Relaxed structures: Y2Si2O7

Biaxial strain was applied to Y2Si2O7 in the (100) plane. Positive strain is tensile. The atoms and the rest of the lattice relaxed, so that the only stress is the imposed one.

Y2Si2O7 (C2/m), -1% biaxial strain in the (100) plane, relaxed in r2SCAN (VASP):
{"group": "C2/m", "cell": {"a": 6.926, "b": 8.903, "c": 4.689, "beta": 101.27}, "sites": [["O", "2c", 0, 0, 0.5], ["O", "4i", 0.1211, 0.5, 0.2829], ["O", "8j", 0.2371, 0.1502, 0.2242], ["Si", "4i", 0.2184, 0, 0.4155], ["Y", "4g", 0, 0.3046, 0]]}

Y2Si2O7 (C2/m), -1% biaxial strain in the (100) plane, relaxed in PBEsol (Quantum ESPRESSO):
{"group": "C2/m", "cell": {"a": 6.903, "b": 8.875, "c": 4.69, "beta": 101.26}, "sites": [["O", "2c", 0, 0, 0.5], ["O", "4i", 0.1185, 0.5, 0.2816], ["O", "8j", 0.2382, 0.1514, 0.2232], ["Si", "4i", 0.22, 0, 0.4152], ["Y", "4g", 0, 0.3043, 0]]}

Y2Si2O7 (C2/m), -2% biaxial strain in the (100) plane, relaxed in r2SCAN (VASP):
{"group": "C2/m", "cell": {"a": 6.97, "b": 8.814, "c": 4.642, "beta": 100.73}, "sites": [["O", "2c", 0, 0, 0.5], ["O", "4i", 0.1221, 0.5, 0.28], ["O", "8j", 0.2387, 0.1515, 0.2263], ["Si", "4i", 0.219, 0, 0.4185], ["Y", "4g", 0, 0.3025, 0]]}

Y2Si2O7 (C2/m), -2% biaxial strain in the (100) plane, relaxed in PBEsol (Quantum ESPRESSO):
{"group": "C2/m", "cell": {"a": 6.948, "b": 8.786, "c": 4.642, "beta": 100.72}, "sites": [["O", "2c", 0, 0, 0.5], ["O", "4i", 0.1195, 0.5, 0.2786], ["O", "8j", 0.2398, 0.1527, 0.2254], ["Si", "4i", 0.2206, 0, 0.4183], ["Y", "4g", 0, 0.3022, 0]]}

Y2Si2O7 (C2/m), -3% biaxial strain in the (100) plane, relaxed in r2SCAN (VASP):
{"group": "C2/m", "cell": {"a": 7.013, "b": 8.724, "c": 4.594, "beta": 100.19}, "sites": [["O", "2c", 0, 0, 0.5], ["O", "4i", 0.123, 0.5, 0.277], ["O", "8j", 0.2402, 0.1527, 0.2285], ["Si", "4i", 0.2196, 0, 0.4215], ["Y", "4g", 0, 0.3003, 0]]}

Y2Si2O7 (C2/m), -3% biaxial strain in the (100) plane, relaxed in PBEsol (Quantum ESPRESSO):
{"group": "C2/m", "cell": {"a": 6.992, "b": 8.696, "c": 4.595, "beta": 100.18}, "sites": [["O", "2c", 0, 0, 0.5], ["O", "4i", 0.1205, 0.5, 0.2754], ["O", "8j", 0.2414, 0.154, 0.2277], ["Si", "4i", 0.2212, 0, 0.4214], ["Y", "4g", 0, 0.2999, 0]]}

Y2Si2O7 (C2/m), -3% biaxial strain in the (100) plane, other dimensions held, relaxed in r2SCAN (VASP):
{"group": "C2/m", "cell": {"a": 6.874, "b": 8.724, "c": 4.594, "beta": 101.46}, "sites": [["O", "2c", 0, 0, 0.5], ["O", "4i", 0.1194, 0.5, 0.2757], ["O", "8j", 0.2415, 0.1526, 0.2289], ["Si", "4i", 0.2207, 0, 0.4194], ["Y", "4g", 0, 0.3007, 0]]}

Y2Si2O7 (C2/m), -3% biaxial strain in the (100) plane, other dimensions held, relaxed in PBEsol (Quantum ESPRESSO):
{"group": "C2/m", "cell": {"a": 6.849, "b": 8.696, "c": 4.595, "beta": 101.45}, "sites": [["O", "2c", 0, 0, 0.5], ["O", "4i", 0.1166, 0.5, 0.2741], ["O", "8j", 0.2428, 0.154, 0.2285], ["Si", "4i", 0.2225, 0, 0.4193], ["Y", "4g", 0, 0.3002, 0]]}
